Relaxed structures: PtNi3Cu2Al4

Biaxial strain was applied to PtNi3Cu2Al4 in the (10-10) plane. Positive strain is tensile. Indices refer to the conventional cell of the ordered crystal (P3m1). The atoms and the rest of the lattice relaxed, so that the only stress is the imposed one.

PtNi3Cu2Al4 (P3m1), -0.5% biaxial strain in the (10-10) plane, relaxed in PBEsol (VASP):
{"group": "Cm", "cell": {"a": 6.97, "b": 3.985, "c": 9.761, "beta": 90.21}, "sites": [["Al", "2a", 0.1675, 0.5, 0.8155], ["Al", "2a", 0.1684, 0.5, 0.3189], ["Al", "2a", 0.3335, 0, 0.046], ["Al", "2a", 0.4982, 0.5, 0.6612], ["Cu", "2a", 0.3332, 0, 0.4925], ["Cu", "2a", 0.4997, 0.5, 0.1823], ["Ni", "2a", 0.0008, 0, 0.4235], ["Ni", "2a", 0.1658, 0.5, 0.5673], ["Ni", "2a", 0.1664, 0.5, 0.0737], ["Pt", "2a", 0.4997, 0.5, 0.9191]]}

PtNi3Cu2Al4 (P3m1), +0.5% biaxial strain in the (10-10) plane, relaxed in PBEsol (VASP):
{"group": "Cm", "cell": {"a": 6.902, "b": 4.025, "c": 9.859, "beta": 90.21}, "sites": [["Al", "2a", 0.1669, 0.5, 0.045], ["Al", "2a", 0.3342, 0, 0.8156], ["Al", "2a", 0.335, 0, 0.319], ["Al", "2a", 0.4983, 0.5, 0.6611], ["Cu", "2a", 0.1665, 0.5, 0.4927], ["Cu", "2a", 0.4997, 0.5, 0.1824], ["Ni", "2a", 0.0008, 0, 0.4235], ["Ni", "2a", 0.3325, 0, 0.5676], ["Ni", "2a", 0.3331, 0, 0.0741], ["Pt", "2a", 0.4997, 0.5, 0.9191]]}

PtNi3Cu2Al4 (P3m1), +1% biaxial strain in the (10-10) plane, relaxed in PBEsol (VASP):
{"group": "Cm", "cell": {"a": 6.87, "b": 4.045, "c": 9.908, "beta": 90.42}, "sites": [["Al", "2a", 0.1671, 0.5, 0.0445], ["Al", "2a", 0.3351, 0, 0.8156], ["Al", "2a", 0.3365, 0, 0.3191], ["Al", "2a", 0.4967, 0.5, 0.6611], ["Cu", "2a", 0.1664, 0.5, 0.4928], ["Cu", "2a", 0.4994, 0.5, 0.1824], ["Ni", "2a", 0.0015, 0, 0.4235], ["Ni", "2a", 0.3316, 0, 0.5678], ["Ni", "2a", 0.3329, 0, 0.0742], ["Pt", "2a", 0.4995, 0.5, 0.9191]]}

PtNi3Cu2Al4 (P3m1), +1% biaxial strain in the (10-10) plane, other dimensions held, relaxed in PBEsol (VASP):
{"group": "Cm", "cell": {"a": 6.936, "b": 4.045, "c": 9.908, "beta": 90.0}, "sites": [["Al", "2a", 0.1663, 0.5, 0.0436], ["Al", "2a", 0.3343, 0, 0.816], ["Al", "2a", 0.3352, 0, 0.3194], ["Al", "2a", 0.4986, 0.5, 0.6611], ["Cu", "2a", 0.167, 0.5, 0.4929], ["Cu", "2a", 0.499, 0.5, 0.1821], ["Ni", "2a", 0.0014, 0, 0.4237], ["Ni", "2a", 0.3325, 0, 0.0743], ["Ni", "2a", 0.3328, 0, 0.5677], ["Pt", "2a", 0.4995, 0.5, 0.9192]]}
